Relaxed structures: WPd3Cu2

In WPd3Cu2, one W atom in 4 was replaced by Ti, V or Cr. All runs used one cell of 24 atoms, in which the atoms and the lattice relaxed.

WPd3Cu2 (P4/mmm), relaxed in r2SCAN:
{"group": "P4/mmm", "cell": {"a": 2.765, "c": 10.863}, "sites": [["Cu", "2g", 0, 0, 0.3429], ["Pd", "1d", 0.5, 0.5, 0.5], ["Pd", "2h", 0.5, 0.5, 0.1781], ["W", "1a", 0, 0, 0]]}

Ti substituting for W in WPd3Cu2 (P4/mmm), 1 in 4, relaxed in r2SCAN:
{"group": "I4/mmm", "cell": {"a": 5.572, "c": 21.425}, "sites": [["Cu", "4e", 0, 0, 0.1713], ["Cu", "4e", 0, 0, 0.3285], ["Cu", "8g", 0, 0.5, 0.1715], ["Pd", "8f", 0.25, 0.25, 0.25], ["Pd", "16m", 0.2494, 0.2494, 0.0888], ["Ti", "2a", 0, 0, 0], ["W", "2b", 0, 0, 0.5], ["W", "4c", 0, 0.5, 0]]}

Ti substituting for W in WPd3Cu2 (P4/mmm), 1 in 4, relaxed in PBEsol:
{"group": "I4/mmm", "cell": {"a": 5.54, "c": 21.303}, "sites": [["Cu", "4e", 0, 0, 0.1712], ["Cu", "4e", 0, 0, 0.3286], ["Cu", "8g", 0, 0.5, 0.1714], ["Pd", "8f", 0.25, 0.25, 0.25], ["Pd", "16m", 0.2494, 0.2494, 0.0886], ["Ti", "2a", 0, 0, 0], ["W", "2b", 0, 0, 0.5], ["W", "4c", 0, 0.5, 0]]}

V substituting for W in WPd3Cu2 (P4/mmm), 1 in 4, relaxed in r2SCAN:
{"group": "I4/mmm", "cell": {"a": 5.525, "c": 21.632}, "sites": [["Cu", "4e", 0, 0, 0.1711], ["Cu", "4e", 0, 0, 0.3293], ["Cu", "8g", 0, 0.5, 0.1711], ["Pd", "8f", 0.25, 0.25, 0.25], ["Pd", "16m", 0.2485, 0.2485, 0.088], ["V", "2a", 0, 0, 0], ["W", "2b", 0, 0, 0.5], ["W", "4c", 0, 0.5, 0]]}

V substituting for W in WPd3Cu2 (P4/mmm), 1 in 4, relaxed in PBEsol:
{"group": "I4/mmm", "cell": {"a": 5.499, "c": 21.472}, "sites": [["Cu", "4e", 0, 0, 0.171], ["Cu", "4e", 0, 0, 0.3295], ["Cu", "8g", 0, 0.5, 0.171], ["Pd", "8f", 0.25, 0.25, 0.25], ["Pd", "16m", 0.2484, 0.2484, 0.0879], ["V", "2a", 0, 0, 0], ["W", "2b", 0, 0, 0.5], ["W", "4c", 0, 0.5, 0]]}

Cr substituting for W in WPd3Cu2 (P4/mmm), 1 in 4, spin-polarized, relaxed in r2SCAN:
{"group": "I4/mmm", "cell": {"a": 5.55, "c": 21.47}, "sites": [["Cr", "2a", 0, 0, 0], ["Cu", "4e", 0, 0, 0.1711], ["Cu", "4e", 0, 0, 0.3296], ["Cu", "8g", 0, 0.5, 0.1712], ["Pd", "8f", 0.25, 0.25, 0.25], ["Pd", "16m", 0.2488, 0.2488, 0.0882], ["W", "2b", 0, 0, 0.5], ["W", "4c", 0, 0.5, 0]]}

Cr substituting for W in WPd3Cu2 (P4/mmm), 1 in 4, spin-polarized, relaxed in PBEsol:
{"group": "I4/mmm", "cell": {"a": 5.494, "c": 21.462}, "sites": [["Cr", "2a", 0, 0, 0], ["Cu", "4e", 0, 0, 0.1709], ["Cu", "4e", 0, 0, 0.33], ["Cu", "8g", 0, 0.5, 0.1709], ["Pd", "8f", 0.25, 0.25, 0.25], ["Pd", "16m", 0.248, 0.248, 0.0876], ["W", "2b", 0, 0, 0.5], ["W", "4c", 0, 0.5, 0]]}
